Trigonal BePbSTe from first principles

This crystal was built from HgZnSTe (R3m; itself made from HgZnTe2 by substitution) by replacing Zn by Pb, then replacing Hg by Be.

How was it computed?
Structure relaxed by LDA in the program VASP. Relaxed separately: the machine-learned potential PET-OMAD-S.

Computing times, on virtual CPUs of a shared server
Method | k-points | One run
LDA (VASP) | 11×11×11 | 3.3 min on 1 CPU
PET-OMAD-S | n/a | under 1 s on 1 CPU
One run is the wall time to compute the 4-atom cell from scratch, at fixed geometry with those k-points, plus any analysis of its bands, orbitals and charges, which differs between methods.

The cell's proportions changed by 34% as it relaxed. A machine-learned potential finds that this structure, once disturbed, distorts and gains at least 12 meV per atom. The density of states is a broadened average over interpolated bands, and can be 20% or more from the value at the Fermi level itself. The orbitals' densities at the program's own Fermi level add up to more than the LDA density of states. Two such values in three are over 10% too low, and some by half. The formation energy's elemental references include the S8 molecule. The Fermi velocity is from interpolated bands, which at times puts it 10 to 20% too low.

Where are the atoms?
The crystal is trigonal (R3m). Its primitive cell in extended XYZ format, in Å:
4
Lattice="1.6788 2.9077 0 -1.6788 2.9077 0 0 -1.9385 8.9868" pbc="T T T"
S 0 1.938 8.172
Pb 0 1.938 5.399
Te 0 0 2.318
Be 0 3.877 8.824

What does the calculation predict?
Property | Method and value
Formation energy (eV/atom) | LDA gives −0.508, PET-OMAD-S gives −0.453
Volume per atom (Å³) | LDA gives 21.93, PET-OMAD-S gives 22.43
Density of states at E_F (states/eV per atom) | LDA gives 0.26
Mean Fermi velocity (10⁵ m/s) | LDA gives 11.0

It has no band gap in LDA, and the states at the Fermi level are mainly Te p and Pb p.

What is known of its stability?
At 0 K, PET-OMAD-S finds almost no stiffness against one strain.